Relaxed structures: TaSe2

In TaSe2, one Ta atom in 8 (site 2 of 2) was replaced by Ca, Pd or Te. All runs used one cell of 24 atoms, in which the atoms and the lattice relaxed.

TaSe2 (R3m), relaxed in optPBE-vdW (VASP):
{"group": "R3m", "cell": {"a": 3.505, "c": 39.031}, "sites": [["Se", "3a", 0, 0, 0.2907], ["Se", "3a", 0, 0, 0.4568], ["Se", "3a", 0, 0, 0.5427], ["Se", "3a", 0, 0, 0.7095], ["Ta", "3a", 0, 0, 0.0001], ["Ta", "3a", 0, 0, 0.1664]]}

Ca substituting for Ta (site 2 of 2) in TaSe2 (R3m), 1 in 8, relaxed in r2SCAN+D3(BJ) (our DFT code):
{"group": "R3m", "cell": {"a": 7.079, "c": 37.514}, "sites": [["Ca", "3a", 0, 0, 0.1667], ["Se", "3a", 0, 0, 0.2907], ["Se", "3a", 0, 0, 0.4582], ["Se", "3a", 0, 0, 0.5408], ["Se", "3a", 0, 0, 0.7098], ["Se", "9b", 0.0184, 0.5092, 0.4539], ["Se", "9b", 0.0216, 0.5108, 0.5454], ["Se", "9b", 0.1668, 0.3335, 0.624], ["Se", "9b", 0.167, 0.3341, 0.0432], ["Ta", "3a", 0, 0, 0.0004], ["Ta", "9b", 0.1673, 0.3345, 0.3336], ["Ta", "9b", 0.1799, 0.3597, 0.4993]]}

Ca substituting for Ta (site 2 of 2) in TaSe2 (R3m), 1 in 8, relaxed in rVV10 (our DFT code):
{"group": "R3m", "cell": {"a": 7.178, "c": 37.82}, "sites": [["Ca", "3a", 0, 0, 0.1669], ["Se", "3a", 0, 0, 0.2902], ["Se", "3a", 0, 0, 0.4578], ["Se", "3a", 0, 0, 0.5411], ["Se", "3a", 0, 0, 0.7104], ["Se", "9b", 0.0172, 0.5086, 0.4534], ["Se", "9b", 0.0211, 0.5105, 0.5459], ["Se", "9b", 0.1668, 0.3336, 0.6234], ["Se", "9b", 0.1671, 0.3342, 0.0437], ["Ta", "3a", 0, 0, 0.0004], ["Ta", "9b", 0.1674, 0.3348, 0.3336], ["Ta", "9b", 0.1799, 0.3599, 0.4993]]}

Ca substituting for Ta (site 2 of 2) in TaSe2 (R3m), 1 in 8, relaxed in optPBE-vdW (VASP):
{"group": "R3m", "cell": {"a": 7.16, "c": 38.623}, "sites": [["Ca", "3a", 0, 0, 0.1667], ["Se", "3a", 0, 0, 0.2912], ["Se", "3a", 0, 0, 0.4587], ["Se", "3a", 0, 0, 0.5403], ["Se", "3a", 0, 0, 0.7093], ["Se", "9b", 0.019, 0.5095, 0.4545], ["Se", "9b", 0.022, 0.511, 0.5448], ["Se", "9b", 0.1667, 0.3335, 0.6245], ["Se", "9b", 0.167, 0.3339, 0.0426], ["Ta", "3a", 0, 0, 0.0003], ["Ta", "9b", 0.1672, 0.3345, 0.3336], ["Ta", "9b", 0.1793, 0.3586, 0.4994]]}

Pd substituting for Ta (site 2 of 2) in TaSe2 (R3m), 1 in 8, relaxed in r2SCAN+D3(BJ) (our DFT code):
{"group": "R3m", "cell": {"a": 6.908, "c": 38.284}, "sites": [["Pd", "3a", 0, 0, 0.8333], ["Se", "3a", 0, 0, 0.2903], ["Se", "3a", 0, 0, 0.4581], ["Se", "3a", 0, 0, 0.5422], ["Se", "3a", 0, 0, 0.7096], ["Se", "9b", 0.0005, 0.5002, 0.7098], ["Se", "9b", 0.0005, 0.5002, 0.2905], ["Se", "9b", 0.17, 0.34, 0.8773], ["Se", "9b", 0.1708, 0.3415, 0.7893], ["Ta", "3a", 0, 0, 0.0001], ["Ta", "9b", 0.0011, 0.5006, 0.0001], ["Ta", "9b", 0.0156, 0.5078, 0.8335]]}

Pd substituting for Ta (site 2 of 2) in TaSe2 (R3m), 1 in 8, relaxed in rVV10 (our DFT code):
{"group": "R3m", "cell": {"a": 7.009, "c": 38.578}, "sites": [["Pd", "3a", 0, 0, 0.1667], ["Se", "3a", 0, 0, 0.2899], ["Se", "3a", 0, 0, 0.4572], ["Se", "3a", 0, 0, 0.5423], ["Se", "3a", 0, 0, 0.7103], ["Se", "9b", 0.0077, 0.5039, 0.4554], ["Se", "9b", 0.0094, 0.5047, 0.5445], ["Se", "9b", 0.1669, 0.3339, 0.6231], ["Se", "9b", 0.167, 0.3339, 0.0434], ["Ta", "3a", 0, 0, 0], ["Ta", "9b", 0.1674, 0.3348, 0.3333], ["Ta", "9b", 0.1741, 0.3481, 0.4997]]}

Pd substituting for Ta (site 2 of 2) in TaSe2 (R3m), 1 in 8, relaxed in optPBE-vdW (VASP):
{"group": "R3m", "cell": {"a": 6.987, "c": 39.462}, "sites": [["Pd", "3a", 0, 0, 0.1667], ["Se", "3a", 0, 0, 0.2909], ["Se", "3a", 0, 0, 0.4584], ["Se", "3a", 0, 0, 0.5415], ["Se", "3a", 0, 0, 0.709], ["Se", "9b", 0.0083, 0.5042, 0.4566], ["Se", "9b", 0.0095, 0.5048, 0.5434], ["Se", "9b", 0.1668, 0.3337, 0.6241], ["Se", "9b", 0.1669, 0.3337, 0.0422], ["Ta", "3a", 0, 0, 0.9999], ["Ta", "9b", 0.1671, 0.3343, 0.3332], ["Ta", "9b", 0.1737, 0.3474, 0.4999]]}

Te substituting for Ta (site 2 of 2) in TaSe2 (R3m), 1 in 8, relaxed in r2SCAN+D3(BJ) (our DFT code):
24
Lattice="-3.5286 -6.1223 -0.0104 3.5377 -6.1275 0 0.0152 4.0938 12.6459" pbc="T T T"
Se 0.016 -8.156 1.6
Se -1.753 -5.092 1.591
Se 1.779 -5.101 1.606
Se 0.006 -2.029 1.606
Se 0.084 -10.378 4.549
Se -1.874 -6.985 4.549
Se 1.907 -7.064 4.672
Se 0 -4.08 4.746
Te -0.523 -8.467 6.278
Ta -1.829 -5.136 6.34
Ta 1.885 -5.119 6.342
Ta 0.042 -1.928 6.342
Se 0.005 -4.077 7.929
Se -1.644 -0.944 7.986
Se 1.687 -0.876 8.09
Se 0.081 1.907 8.09
Se 0.036 -6.099 11.019
Se -1.731 -3.039 11.019
Se 1.795 -3.044 11.021
Se 0.024 0.019 11.024
Ta 0.03 -8.147 12.625
Ta -1.737 -5.083 12.629
Ta 0.033 -2.018 12.634
Ta -1.735 1.045 12.634

Te substituting for Ta (site 2 of 2) in TaSe2 (R3m), 1 in 8, relaxed in rVV10 (our DFT code):
24
Lattice="-3.5776 -6.2163 -0.014 3.5947 -6.2262 0 0.0192 4.1619 12.7239" pbc="T T T"
Se 0.018 -8.286 1.629
Se -1.778 -5.172 1.613
Se 1.807 -5.184 1.635
Se 0.004 -2.062 1.635
Se 0.101 -10.549 4.547
Se -1.901 -7.083 4.547
Se 1.945 -7.173 4.687
Se 0.01 -4.14 4.76
Te -0.52 -8.597 6.304
Ta -1.846 -5.212 6.386
Ta 1.923 -5.195 6.385
Ta 0.053 -1.956 6.385
Se 0.016 -4.136 8
Se -1.667 -0.957 8.051
Se 1.716 -0.884 8.17
Se 0.088 1.936 8.17
Se 0.045 -6.192 11.06
Se -1.749 -3.084 11.06
Se 1.827 -3.091 11.061
Se 0.027 0.021 11.068
Ta 0.038 -8.275 12.695
Ta -1.755 -5.159 12.701
Ta 0.042 -2.048 12.708
Ta -1.757 1.068 12.708

Te substituting for Ta (site 2 of 2) in TaSe2 (R3m), 1 in 8, relaxed in optPBE-vdW (VASP):
24
Lattice="-3.5655 -6.1987 -0.0117 3.5855 -6.2102 0 0.0137 4.148 13.021" pbc="T T T"
Se 0.021 -8.263 1.625
Se -1.772 -5.158 1.615
Se 1.803 -5.168 1.631
Se 0.007 -2.056 1.631
Se 0.1 -10.519 4.705
Se -1.893 -7.066 4.705
Se 1.943 -7.153 4.837
Se 0.011 -4.129 4.903
Te -0.519 -8.575 6.47
Ta -1.837 -5.196 6.525
Ta 1.909 -5.18 6.526
Ta 0.05 -1.959 6.526
Se 0.014 -4.127 8.141
Se -1.655 -0.95 8.191
Se 1.699 -0.88 8.309
Se 0.083 1.919 8.309
Se 0.04 -6.18 11.369
Se -1.751 -3.078 11.369
Se 1.818 -3.085 11.371
Se 0.023 0.019 11.376
Ta 0.037 -8.254 12.999
Ta -1.753 -5.147 13.003
Ta 0.035 -2.045 13.009
Ta -1.758 1.061 13.009
